Relaxed structures: Cd2Hg3Zn3S8

The amount of Au in Cd2Hg3Zn3S8 was varied, by putting it in place of one Zn atom (site 2 of 3) in cells of 48 and 32 atoms. In each cell the atoms and the lattice relaxed.

Au substituting for Zn (site 2 of 3) in Cd2Hg3Zn3S8 (P3m1), 11.1% Au, spin-polarized, relaxed in PBE (VASP):
{"group": "P31m", "cell": {"a": 7.058, "c": 26.952}, "sites": [["Au", "1a", 0, 0, 0.6277], ["Cd", "3c", 0, 0.3331, 0.2575], ["Cd", "3c", 0, 0.3338, 0.5008], ["Hg", "1a", 0, 0, 0.125], ["Hg", "2b", "1/3", "2/3", 0.1244], ["Hg", "3c", 0, 0.3326, 0.9912], ["Hg", "3c", 0, 0.3363, 0.7444], ["S", "1a", 0, 0, 0.03], ["S", "1a", 0, 0, 0.2926], ["S", "1a", 0, 0, 0.5341], ["S", "1a", 0, 0, 0.7823], ["S", "2b", "1/3", "2/3", 0.0296], ["S", "2b", "1/3", "2/3", 0.2924], ["S", "2b", "1/3", "2/3", 0.5365], ["S", "2b", "1/3", "2/3", 0.784], ["S", "3c", 0, 0.3327, 0.8961], ["S", "3c", 0, 0.3337, 0.1625], ["S", "3c", 0, 0.3341, 0.4052], ["S", "3c", 0, 0.3478, 0.6504], ["Zn", "1a", 0, 0, 0.3803], ["Zn", "1a", 0, 0, 0.8696], ["Zn", "2b", "1/3", "2/3", 0.3799], ["Zn", "2b", "1/3", "2/3", 0.6242], ["Zn", "2b", "1/3", "2/3", 0.8709]]}

Au substituting for Zn (site 2 of 3) in Cd2Hg3Zn3S8 (P3m1), 16.7% Au, spin-polarized, relaxed in PBE (VASP):
32
Lattice="4.0827 0 0 -2.0414 3.5357 0 0 0 53.878" pbc="T T T"
Hg 0 2.357 0.187
S 0 2.357 2.758
Zn 2.041 1.179 3.437
S 2.041 1.179 5.794
Hg 0 2.357 6.816
S 0 2.357 9.386
Au 2.041 1.179 10.023
S 2.041 1.179 12.571
Cd 0 2.357 13.496
S 0 2.357 16.074
Zn 2.041 1.179 16.748
S 2.041 1.179 19.107
Cd 0 2.357 20.047
S 0 2.357 22.606
Hg 2.041 1.179 23.618
S 2.041 1.179 26.18
Hg 0 2.357 27.201
S 0 2.357 29.775
Zn 2.041 1.179 30.45
S 2.041 1.179 32.805
Hg 0 2.357 33.819
S 0 2.357 36.39
Zn 2.041 1.179 37.069
S 2.041 1.179 39.422
Cd 0 2.357 40.371
S 0 2.357 42.931
Zn 2.041 1.179 43.621
S 2.041 1.179 45.97
Cd 0 2.357 46.914
S 0 2.357 49.467
Hg 2.041 1.179 50.482
S 2.041 1.179 53.04
